Relaxed structures: AlCu

In AlCu, one Al atom in 16 was replaced by Fe or Ir. All runs used one cell of 32 atoms, in which the atoms and the lattice relaxed.

Fe substituting for Al in AlCu (R-3m), 1 in 16, spin-polarized, relaxed in PBE (VASP):
{"group": "R-3m", "cell": {"a": 10.979, "c": 12.487}, "sites": [["Al", "9d", 0, 0.5, 0.5], ["Al", "18g", 0, 0.2421, 0.5], ["Al", "18h", 0.0844, 0.1689, 0.1654], ["Cu", "3a", 0, 0, 0], ["Cu", "9e", 0, 0.5, 0], ["Cu", "18f", 0, 0.2504, 0], ["Cu", "18h", 0.0824, 0.1647, 0.6705], ["Fe", "3b", 0, 0, 0.5]]}

Ir substituting for Al in AlCu (R-3m), 1 in 16, relaxed in PBE (VASP):
{"group": "R-3m", "cell": {"a": 10.983, "c": 12.551}, "sites": [["Al", "9d", 0, 0.5, 0.5], ["Al", "18g", 0, 0.2418, 0.5], ["Al", "18h", 0.0852, 0.1704, 0.1647], ["Cu", "3a", 0, 0, 0], ["Cu", "9e", 0, 0.5, 0], ["Cu", "18f", 0, 0.251, 0], ["Cu", "18h", 0.0831, 0.1661, 0.6738], ["Ir", "3b", 0, 0, 0.5]]}
